Relaxed structures: LaNb2Al4

In LaNb2Al4, one Nb atom in 8 was replaced by V or Ta. All runs used one cell of 28 atoms, in which the atoms and the lattice relaxed.

LaNb2Al4 (I4/mmm), relaxed in r2SCAN:
{"group": "I4/mmm", "cell": {"a": 7.048, "c": 5.469}, "sites": [["Al", "8h", 0.1919, 0.1919, 0.5], ["La", "2a", 0, 0, 0], ["Nb", "4d", 0, 0.5, 0.25]]}

LaNb2Al4 (I4/mmm), relaxed in r2SCAN+SOC:
{"group": "I4/mmm", "cell": {"a": 7.047, "c": 5.471}, "sites": [["Al", "8h", 0.1921, 0.1921, 0.5], ["La", "2a", 0, 0, 0], ["Nb", "4d", 0, 0.5, 0.25]]}

LaNb2Al4 (I4/mmm), relaxed in HSE06:
{"group": "I4/mmm", "cell": {"a": 7.01, "c": 5.522}, "sites": [["Al", "8h", 0.1941, 0.1941, 0.5], ["La", "2a", 0, 0, 0], ["Nb", "4d", 0, 0.5, 0.25]]}

V substituting for Nb in LaNb2Al4 (I4/mmm), 1 in 8, relaxed in r2SCAN:
{"group": "I-42m", "cell": {"a": 9.941, "c": 10.877}, "sites": [["Al", "16j", 0.0564, 0.2473, 0.1212], ["Al", "16j", 0.0584, 0.2498, 0.6241], ["La", "8i", 0.2489, 0.2489, 0.3718], ["Nb", "2b", 0, 0, 0.5], ["Nb", "4c", 0, 0.5, 0], ["Nb", "4d", 0, 0.5, 0.25], ["Nb", "4e", 0, 0, 0.2468], ["V", "2a", 0, 0, 0]]}

V substituting for Nb in LaNb2Al4 (I4/mmm), 1 in 8, relaxed in PBEsol:
{"group": "I-42m", "cell": {"a": 9.907, "c": 10.664}, "sites": [["Al", "16j", 0.0561, 0.2471, 0.1224], ["Al", "16j", 0.0582, 0.25, 0.625], ["La", "8i", 0.249, 0.249, 0.3733], ["Nb", "2b", 0, 0, 0.5], ["Nb", "4c", 0, 0.5, 0], ["Nb", "4d", 0, 0.5, 0.25], ["Nb", "4e", 0, 0, 0.2472], ["V", "2a", 0, 0, 0]]}

V substituting for Nb in LaNb2Al4 (I4/mmm), 1 in 8, relaxed in r2SCAN+SOC:
{"group": "I-42m", "cell": {"a": 9.942, "c": 10.875}, "sites": [["Al", "16j", 0.0564, 0.2473, 0.1211], ["Al", "16j", 0.0583, 0.2498, 0.6239], ["La", "8i", 0.249, 0.249, 0.3715], ["Nb", "2b", 0, 0, 0.5], ["Nb", "4c", 0, 0.5, 0], ["Nb", "4d", 0, 0.5, 0.25], ["Nb", "4e", 0, 0, 0.2467], ["V", "2a", 0, 0, 0]]}

V substituting for Nb in LaNb2Al4 (I4/mmm), 1 in 8, relaxed in HSE06:
{"group": "I-42m", "cell": {"a": 9.893, "c": 10.967}, "sites": [["Al", "16j", 0.0548, 0.2477, 0.1221], ["Al", "16j", 0.0562, 0.2495, 0.6249], ["La", "8i", 0.2494, 0.2494, 0.3734], ["Nb", "2b", 0, 0, 0.5], ["Nb", "4c", 0, 0.5, 0], ["Nb", "4d", 0, 0.5, 0.25], ["Nb", "4e", 0, 0, 0.246], ["V", "2a", 0, 0, 0]]}

Ta substituting for Nb in LaNb2Al4 (I4/mmm), 1 in 8, relaxed in r2SCAN:
{"group": "I-42m", "cell": {"a": 9.956, "c": 10.959}, "sites": [["Al", "16j", 0.0573, 0.2493, 0.1238], ["Al", "16j", 0.0581, 0.2503, 0.6244], ["La", "8i", 0.2497, 0.2497, 0.3737], ["Nb", "2b", 0, 0, 0.5], ["Nb", "4c", 0, 0.5, 0], ["Nb", "4d", 0, 0.5, 0.25], ["Nb", "4e", 0, 0, 0.2507], ["Ta", "2a", 0, 0, 0]]}

Ta substituting for Nb in LaNb2Al4 (I4/mmm), 1 in 8, relaxed in PBEsol:
{"group": "I-42m", "cell": {"a": 9.918, "c": 10.756}, "sites": [["Al", "16j", 0.0571, 0.2493, 0.1246], ["Al", "16j", 0.0579, 0.2504, 0.6247], ["La", "8i", 0.2498, 0.2498, 0.3746], ["Nb", "2b", 0, 0, 0.5], ["Nb", "4c", 0, 0.5, 0], ["Nb", "4d", 0, 0.5, 0.25], ["Nb", "4e", 0, 0, 0.2512], ["Ta", "2a", 0, 0, 0]]}

Ta substituting for Nb in LaNb2Al4 (I4/mmm), 1 in 8, relaxed in r2SCAN+SOC:
{"group": "I-42m", "cell": {"a": 9.956, "c": 10.958}, "sites": [["Al", "16j", 0.0573, 0.2493, 0.1237], ["Al", "16j", 0.0581, 0.2503, 0.6243], ["La", "8i", 0.2497, 0.2497, 0.3735], ["Nb", "2b", 0, 0, 0.5], ["Nb", "4c", 0, 0.5, 0], ["Nb", "4d", 0, 0.5, 0.25], ["Nb", "4e", 0, 0, 0.2508], ["Ta", "2a", 0, 0, 0]]}

Ta substituting for Nb in LaNb2Al4 (I4/mmm), 1 in 8, relaxed in HSE06:
{"group": "I-42m", "cell": {"a": 9.911, "c": 11.041}, "sites": [["Al", "16j", 0.0557, 0.2499, 0.1238], ["Al", "16j", 0.0561, 0.2501, 0.6244], ["La", "8i", 0.2497, 0.2497, 0.3737], ["Nb", "2b", 0, 0, 0.5], ["Nb", "4c", 0, 0.5, 0], ["Nb", "4d", 0, 0.5, 0.25], ["Nb", "4e", 0, 0, 0.2503], ["Ta", "2a", 0, 0, 0]]}
